Relaxed structures: MgZnO2

A uniaxial stress strained MgZnO2 along [110]. Positive strain is tensile. Indices refer to the conventional cell of the ordered crystal (P4/mmm). On the cubic axes of the simpler crystal in which Mg and Zn aren't told apart, [110] is of the type <100>. The atoms and the rest of the lattice relaxed, so that the only stress is the imposed one.

MgZnO2 (P4/mmm), -3% uniaxial strain along [110], relaxed in PBEsol (VASP):
{"group": "Cmmm", "cell": {"a": 4.121, "b": 4.293, "c": 4.279}, "sites": [["Mg", "2c", 0, 0.5, 0.5], ["O", "2b", 0, 0.5, 0], ["O", "2d", 0, 0, 0.5], ["Zn", "2a", 0, 0, 0]]}

MgZnO2 (P4/mmm), -1.5% uniaxial strain along [110], relaxed in PBEsol (VASP):
{"group": "Cmmm", "cell": {"a": 4.184, "b": 4.27, "c": 4.258}, "sites": [["Mg", "2c", 0, 0.5, 0.5], ["O", "2b", 0, 0.5, 0], ["O", "2d", 0, 0, 0.5], ["Zn", "2a", 0, 0, 0]]}

MgZnO2 (P4/mmm), +1.5% uniaxial strain along [110], relaxed in PBEsol (VASP):
{"group": "Cmmm", "cell": {"a": 4.228, "b": 4.312, "c": 4.22}, "sites": [["Mg", "2c", 0, 0.5, 0.5], ["O", "2b", 0, 0.5, 0], ["O", "2d", 0, 0, 0.5], ["Zn", "2a", 0, 0, 0]]}

MgZnO2 (P4/mmm), +3% uniaxial strain along [110], relaxed in PBEsol (VASP):
{"group": "Cmmm", "cell": {"a": 4.21, "b": 4.376, "c": 4.204}, "sites": [["Mg", "2c", 0, 0.5, 0.5], ["O", "2b", 0, 0.5, 0], ["O", "2d", 0, 0, 0.5], ["Zn", "2a", 0, 0, 0]]}

MgZnO2 (P4/mmm), +3% uniaxial strain along [110], other dimensions held, relaxed in PBEsol (VASP):
{"group": "Cmmm", "cell": {"a": 4.248, "b": 4.376, "c": 4.238}, "sites": [["Mg", "2c", 0, 0.5, 0.5], ["O", "2b", 0, 0.5, 0], ["O", "2d", 0, 0, 0.5], ["Zn", "2a", 0, 0, 0]]}
